Computed properties of SrPd3Au2 (P6/mmm)

The starting structure is a calculated one from the Open Quantum Materials Database.

Method
r2SCAN: meta-GGA DFT (VASP), gave the structure
HSE06: hybrid DFT (VASP), at the r2SCAN geometry
PBEsol: plane-wave DFT (VASP), relaxed for itself
LDA+SOC: plane-wave DFT (GPAW), at the r2SCAN geometry

Computing times, on virtual CPUs of a shared Intel Xeon server
Method | k-points | One run
r2SCAN (VASP) | 8×8×9 | not given
PBEsol (VASP) | 8×8×9 | not given
LDA+SOC (GPAW) | 8×8×9 | 4 min on 2 CPUs
M11-L (VASP) | 8×8×9 | not given
SCAN (GPAW) | 8×8×9 | 1.8 min on 8 CPUs
HSE06 (VASP) | 6×6×8 | not given
PBEsol+DMFT (w2dynamics) | 12×10×10 | not given
One run is the wall time to compute the 6-atom cell from scratch, at fixed geometry with those k-points, plus any analysis of its bands, orbitals and charges, which differs between methods. HSE06 (VASP) takes its exact exchange from every second k-point along each axis. DMFT's k-points and times are for primitive cells, which can have fewer atoms, and one run covers its bands and all the iterations of its loop.

Optical values are for the mean permittivity over polarisations, from direct transitions, broadened by 0.1 eV or more, and lack excitons, local fields and phonons. They have a k-mesh of their own (14×14×14), which can leave them a few per cent off. Free electrons have Gaussian fillings of 0.2 eV here, and an assumed damping of 0.1 eV. In tests on known metals, the reflectance of orange or red light was typically 5 points off, but up to 30 in coloured ones such as copper and gold. In tests on known crystals, the index and extinction at 193 nm were typically 0.1 off, and at times 0.6. HSE06 tends to make a metal's bands too wide and its moments too large, so a GGA is often nearer to measurement. The density of states is a broadened average over interpolated bands, and can be 20% or more from the value at the Fermi level itself.

Structure
The crystal is hexagonal (P6/mmm). Its primitive cell in extended XYZ format, in Å:
6
Lattice="5.5224 0 0 -2.7612 4.7825 0 0 0 4.4796" pbc="T T T"
Sr 0 0 0
Pd 2.761 0 2.24
Pd 1.381 2.391 2.24
Pd -1.381 2.391 2.24
Au 0 3.188 0
Au 2.761 1.594 0

Stability
At 0 K, PBEsol finds no imaginary vibration at the zone centre.

Properties
Formation energy (eV/atom): r2SCAN gives −0.525, PBEsol gives −0.458
Volume per atom (Å³): r2SCAN gives 19.72, PBEsol gives 19.10
Reflectance at 589 nm (%): r2SCAN gives 57.1, PBEsol gives 59.6
Refractive index at 589 nm: r2SCAN gives 2.85, PBEsol gives 2.57
Extinction coefficient at 193 nm: r2SCAN gives 1.49, PBEsol gives 1.51
Density of states at E_F (states/eV per atom): r2SCAN gives 0.50, HSE06 gives 0.31, PBEsol gives 0.59, LDA+SOC gives 0.63
Highest phonon at Γ (cm⁻¹): PBEsol gives 233

It has no band gap in r2SCAN, and the states at the Fermi level are mainly Pd d. It has none in HSE06 either. Dynamical mean-field theory (PBEsol+DMFT in w2dynamics; U = 5.1 eV and J = 0.7 eV on Pd d) describes the paramagnet at 600 K. Such results depend on U and J. The paramagnet is a Fermi liquid. It has a mass enhancement of 1.0 and no large unscreened d moment.